Crystal record: K4CaSnSe2Te2 (Pm)

This crystal was modelled from K2PbSeTe (P21/m) by replacing 50% of the Pb by Sn in an ordered pattern, then replacing Pb by Ca.

The geometry is from r2SCAN (our DFT code, 500 eV cutoff) under symmetry constraints. Single-point runs followed with the hybrid HSE06 (our DFT code). Values from PBEsol (our DFT code) follow a separate relaxation.

Computing times, on virtual CPUs of a shared AMD EPYC server
Method | k-points | One run
r2SCAN (our DFT code) | 3×6×3 | 2.2 min on 1 CPU
PBEsol (our DFT code) | 3×6×3 | 68 s on 1 CPU
r2SCAN+rVV10+SOC (our DFT code) | 3×6×3 | 85 s on 4 CPUs
mBEEF (VASP) | 3×6×3 | not given
HSE06 (our DFT code) | 2×3×2 | 1.9 min on 1 CPU
revM06 (VASP) | 2×3×2 | not given
One run is the wall time to compute the 10-atom cell from scratch, at fixed geometry with those k-points, plus any analysis of its bands, orbitals and charges, which differs between methods.

A machine-learned potential finds that this structure, once disturbed, distorts and gains at least 10 meV per atom. Spin-orbit coupling is left out of the properties listed below, though the crystal holds Te.

Property | r2SCAN | HSE06 | PBEsol
Band gap (eV) | 1.43 | 1.71 | 1.15
Formation energy (eV/atom) | −1.190 | n/a | −0.994
Volume per atom (Å³) | 41.20 | n/a | 40.16
Mean static permittivity | 9.9 | n/a | n/a
Harmonic-mean electron mass (m_e) | 0.539 | n/a | 0.749
Harmonic-mean hole mass (m_e) | 1.59 | n/a | 1.26

In r2SCAN the gap is indirect. revM06 typically makes a semiconductor's gap 1.3 eV too wide. The hybrid revM06 in the program VASP disagrees on the band gap, giving 3.02 eV.

At 0 K, r2SCAN finds no imaginary vibration at the zone centre, though PBEsol finds it unstable against strain.

Monoclinic, Pm (No. 6), with a = 9.492 Å, b = 4.595 Å, c = 9.652 Å, β = 101.9°
K 1a (0.405, 0, 0.135), 1b (0.616, 1/2, 0.865), 1a (0.893, 0, 0.289), 1b (0.085, 1/2, 0.705)
Se 1a (0.338, 0, 0.781), 1b (0.651, 1/2, 0.198)
Te 1a (0.796, 0, 0.652), 1b (0.205, 1/2, 0.374)
Sn 1a (0.376, 0, 0.527)
Ca 1b (0.634, 1/2, 0.474)

Sn has 1 Se at 2.55 and 2 Te at 3.02 Å.